Relaxed structures: Na2Cu2TeO6

One point defect at a time was put into Na2Cu2TeO6: Na vacancy; Te-on-Cu antisite. The perfect cell has 33 atoms. Its lattice was held, and the atoms relaxed.

Na2Cu2TeO6 (C2/m), spin-polarized, relaxed in r2SCAN:
{"group": "C2/m", "cell": {"a": 5.774, "b": 8.647, "c": 5.943, "beta": 114.56}, "sites": [["Cu", "4h", 0, 0.3353, 0.5], ["Na", "4g", 0, 0.1848, 0], ["O", "4i", 0.2435, 0, 0.3402], ["O", "8j", 0.1892, 0.164, 0.7155], ["Te", "2c", 0, 0, 0.5]]}

Na2Cu2TeO6 (C2/m), spin-polarized, relaxed in PBE:
{"group": "C2/m", "cell": {"a": 5.944, "b": 8.744, "c": 6.078, "beta": 115.11}, "sites": [["Cu", "4h", 0, 0.3351, 0.5], ["Na", "4g", 0, 0.1871, 0], ["O", "4i", 0.2459, 0, 0.3467], ["O", "8j", 0.1828, 0.1648, 0.7175], ["Te", "2c", 0, 0, 0.5]]}

A neutral Na vacancy in Na2Cu2TeO6 (C2/m), 33-atom cell, spin-polarized, relaxed in r2SCAN:
32
Lattice="-0.398 -4.3235 -5.4064 -0.398 4.3235 -5.4064 8.6604 -4.3235 0.0294" pbc="T T T"
O 6.081 -2.93 -9.252
O 3.139 -1.41 -9.253
O -0.208 -0.022 -8.951
Cu 0.909 -1.431 -8.159
Te 6.62 -4.357 -8.085
Cu 3.721 -2.887 -8.103
Cu 6.62 -1.445 -8.085
Cu 0.859 1.437 -8.096
O 1.907 -0.027 -7.295
O 4.788 -4.346 -7.248
O 1.433 -2.856 -6.954
O 7.136 -5.764 -6.9
O 7.159 -2.93 -6.918
O 4.3 -1.399 -6.935
Na 5.244 -6.009 -5.375
Na -0.392 -2.714 -5.406
Na 5.37 -2.714 -5.387
Na 2.489 -1.363 -5.397
Na -0.267 2.638 -5.418
O 0.678 -1.399 -3.859
O 6.502 -1.44 -3.864
O 3.544 -2.856 -3.839
O 0.633 1.446 -3.765
O 5.934 -4.345 -3.577
O 3.071 -0.027 -3.498
Te 4.133 -4.327 -2.716
Cu 7.018 -2.924 -2.679
Te 1.243 -0.004 -2.671
Cu 4.068 -1.431 -2.634
O 8.102 -4.345 -1.78
O 4.743 -2.877 -1.622
O 1.839 -1.41 -1.54

A neutral Na vacancy in Na2Cu2TeO6 (C2/m), 33-atom cell, spin-polarized, relaxed in PBE:
32
Lattice="-0.3921 -4.3718 -5.5034 -0.3921 4.3718 -5.5034 8.9155 -4.3718 0.0017" pbc="T T T"
O 6.336 -2.952 -9.45
O 3.297 -1.437 -9.432
O -0.186 -0.019 -9.081
Te 6.841 -4.405 -8.254
Cu 3.848 -2.916 -8.252
Cu 6.841 -1.461 -8.254
Cu 0.963 -1.45 -8.312
O 1.982 -0.026 -7.467
O 4.954 -4.391 -7.428
O 7.347 -2.952 -7.058
O 1.461 -2.884 -7.075
O 4.402 -1.425 -7.063
O 7.328 -5.834 -7.04
Na 5.411 -6.104 -5.486
Na -0.384 -2.727 -5.507
Na 5.543 -2.727 -5.499
Na 2.58 -1.351 -5.503
Na -0.251 2.64 -5.519
O 6.748 -1.462 -3.965
O 3.699 -2.884 -3.931
O 0.757 -1.425 -3.943
O 0.721 1.464 -3.858
O 6.117 -4.394 -3.623
O 3.177 -0.026 -3.539
Te 4.261 -4.374 -2.776
Cu 7.234 -2.955 -2.75
Cu 1.311 -2.916 -2.754
Cu 4.196 -1.45 -2.694
Te 1.29 -0.002 -2.726
O 8.35 -4.394 -1.878
O 4.83 -2.908 -1.644
O 1.863 -1.437 -1.574

A neutral Te-on-Cu antisite in Na2Cu2TeO6 (C2/m), 33-atom cell, spin-polarized, relaxed in r2SCAN:
33
Lattice="-0.398 -4.3235 -5.4064 -0.398 4.3235 -5.4064 8.6604 -4.3235 0.0294" pbc="T T T"
O -0.541 -0.013 -9.394
O 5.869 -2.881 -9.291
O 3.081 -1.356 -9.068
Te 6.532 -4.341 -8.271
Cu 0.846 -1.3 -8.105
Te 0.846 1.274 -8.105
Cu 3.762 -2.898 -8.034
Te 3.821 -0.017 -7.909
O 4.926 -4.266 -7.151
O 7.446 -2.944 -7.17
O 7.272 -5.68 -7.112
O 4.522 -1.455 -6.882
O 1.387 -2.974 -6.824
O 2.234 -0.013 -6.815
Na 8.149 -6.988 -5.509
Na 5.376 -5.825 -5.387
Na 5.376 -2.819 -5.387
Na 2.586 -1.656 -5.375
Na 8.166 -1.656 -5.399
Na 2.603 1.659 -5.264
O 0.704 1.349 -3.979
O 0.776 -1.477 -3.884
O 6.229 -1.455 -3.891
O 5.826 -4.266 -3.622
O 3.306 -2.944 -3.603
O 3.044 0.007 -3.468
Cu 6.97 -5.709 -2.749
Cu 6.989 -2.898 -2.739
Te 1.244 0.103 -2.698
Cu 4.18 -1.386 -2.618
O 8.106 -4.317 -1.899
O 4.882 -2.881 -1.482
O 1.713 -1.477 -1.512

A neutral Te-on-Cu antisite in Na2Cu2TeO6 (C2/m), 33-atom cell, spin-polarized, relaxed in PBE:
33
Lattice="-0.3921 -4.3718 -5.5034 -0.3921 4.3718 -5.5034 8.9155 -4.3718 0.0017" pbc="T T T"
O 6.163 -2.91 -9.485
O -0.476 -0.063 -9.478
O 3.272 -1.393 -9.298
Te 6.77 -4.397 -8.414
Cu 0.898 -1.323 -8.255
Te 0.898 1.323 -8.255
Cu 3.924 -2.929 -8.208
Te 3.941 -0.025 -8.095
O 5.103 -4.304 -7.322
O 7.71 -2.976 -7.312
O 7.439 -5.765 -7.21
O 4.629 -1.464 -7.015
O 2.272 -0.063 -7.031
O 1.382 -2.97 -6.947
Na 8.409 -7.086 -5.618
Na 5.552 -5.923 -5.502
Na 5.552 -2.824 -5.502
Na 2.664 -1.682 -5.504
Na 8.439 -1.682 -5.501
Na 2.694 1.658 -5.387
O 0.806 1.402 -4.06
O 0.838 -1.472 -3.978
O 6.474 -1.464 -3.989
O 6 -4.304 -3.682
O 3.393 -2.976 -3.693
O 3.145 0.012 -3.494
Cu 7.212 -5.773 -2.837
Cu 7.179 -2.929 -2.797
Te 1.29 0.126 -2.751
Cu 4.283 -1.402 -2.665
O 8.35 -4.36 -2.007
O 4.94 -2.91 -1.52
O 1.741 -1.472 -1.525
